Computed properties of BaSr5S2Se4 (C2/m)

This crystal was derived from Ba3SSe2 (Immm) by replacing 83.3% of the Ba by Sr in an ordered pattern.

r2SCAN: meta-GGA DFT (our DFT code), gave the structure
G0W0@PBEsol: many-body GW (VASP), at the r2SCAN geometry
PBEsol: plane-wave DFT (our DFT code), relaxed for itself

Computing times, on virtual CPUs of a shared AMD EPYC server
Method | k-points | One run
r2SCAN (our DFT code) | 4×4×3 | 77 s on 1 CPU
PBEsol (our DFT code) | 4×4×3 | 49 s on 1 CPU
r2SCAN+D3(BJ)+SOC (our DFT code) | 4×4×3 | 94 s on 2 CPUs
HISS (our DFT code) | 2×2×2 | 76 s on 1 CPU
HSE06 (VASP) | 2×2×2 | not given
G0W0@PBEsol (VASP) | 2×2×2 | not given
evGW0@r2SCAN (VASP) | 2×2×2 | not given
One run is the wall time to compute the 12-atom cell from scratch, at fixed geometry with those k-points, plus any analysis of its bands, orbitals and charges, which differs between methods. Semilocal runs correct the energies, forces and stresses of HISS (our DFT code) and HSE06 (VASP) for a coarse k-mesh, and a single run's time leaves them out.

The G0W0@PBEsol gap is rough, as its basis and k-mesh aren't fully converged. The formation energy's elemental references include the S8 molecule.

The crystal is monoclinic (C2/m). Its primitive cell in POSCAR format:
BaSr5S2Se4
1.0
-2.2143 -3.1296 -6.646
2.2143 3.1296 -6.646
4.4261 -6.2574 0
S Se Sr Ba
2 4 5 1
Direct
0.7564 0.2436 0.755
0.2436 0.7564 0.245
0.0725 0.5843 0.7546
0.5843 0.0725 0.2454
0.4157 0.9275 0.7546
0.9275 0.4157 0.2454
0 0 0
0.1615 0.1615 0.5
0.6606 0.6606 0
0.3394 0.3394 0
0.8385 0.8385 0.5
0.5 0.5 0.5

Property | r2SCAN | G0W0@PBEsol | PBEsol
Band gap (eV) | 2.60 | 3.38 | 1.99
Formation energy (eV/atom) | −2.399 | n/a | −2.106
Volume per atom (Å³) | 30.69 | n/a | 29.53
Mean static permittivity | 11.0 | n/a | 12.1
Bulk modulus (GPa) | n/a | n/a | 47
Harmonic-mean hole mass (m_e) | 0.57 | n/a | 0.50

In r2SCAN the gap is indirect; the valence edge is mainly Se p; the conduction edge is mainly Sr d. The self-consistent evGW0@r2SCAN in the program VASP gives a band gap of 3.69 eV.

At 0 K, r2SCAN finds no imaginary vibration at the zone centre. Its r2SCAN energy of mixing from Ba3SSe2 and Sr3SSe2 in the Immm structure is +10 meV/atom.